Relaxed structures: YAg

One point defect at a time was put into YAg: Y-on-Ag antisite; Y vacancy. The perfect cell has 32 atoms. Its lattice was held, and the atoms relaxed.

A neutral Y-on-Ag antisite in YAg (Pm-3m), 32-atom cell, relaxed in r2SCAN (VASP):
{"group": "Fm-3m", "cell": {"a": 14.5}, "sites": [["Ag", "4b", 0, 0, 0.5], ["Ag", "8c", 0.25, 0.25, 0.25], ["Ag", "24d", 0, 0.25, 0.25], ["Ag", "24e", 0, 0, 0.2376], ["Y", "4a", 0, 0, 0], ["Y", "32f", 0.1226, 0.1226, 0.3774], ["Y", "32f", 0.1308, 0.1308, 0.1308]]}

A neutral Y-on-Ag antisite in YAg (Pm-3m), 32-atom cell, relaxed in PBEsol (VASP):
{"group": "Fm-3m", "cell": {"a": 14.324}, "sites": [["Ag", "4b", 0, 0, 0.5], ["Ag", "8c", 0.25, 0.25, 0.25], ["Ag", "24d", 0, 0.25, 0.25], ["Ag", "24e", 0, 0, 0.2398], ["Y", "4a", 0, 0, 0], ["Y", "32f", 0.123, 0.123, 0.377], ["Y", "32f", 0.1299, 0.1299, 0.1299]]}

A neutral Y vacancy in YAg (Pm-3m), 32-atom cell, relaxed in r2SCAN (VASP):
{"group": "Fm-3m", "cell": {"a": 14.5}, "sites": [["Ag", "32f", 0.1225, 0.1225, 0.3775], ["Ag", "32f", 0.1309, 0.1309, 0.1309], ["Y", "4b", 0, 0, 0.5], ["Y", "8c", 0.25, 0.25, 0.25], ["Y", "24d", 0, 0.25, 0.25], ["Y", "24e", 0, 0, 0.2384]]}

A neutral Y vacancy in YAg (Pm-3m), 32-atom cell, relaxed in PBEsol (VASP):
{"group": "Fm-3m", "cell": {"a": 14.324}, "sites": [["Ag", "32f", 0.1223, 0.1223, 0.3777], ["Ag", "32f", 0.1305, 0.1305, 0.1305], ["Y", "4b", 0, 0, 0.5], ["Y", "8c", 0.25, 0.25, 0.25], ["Y", "24d", 0, 0.25, 0.25], ["Y", "24e", 0, 0, 0.2388]]}
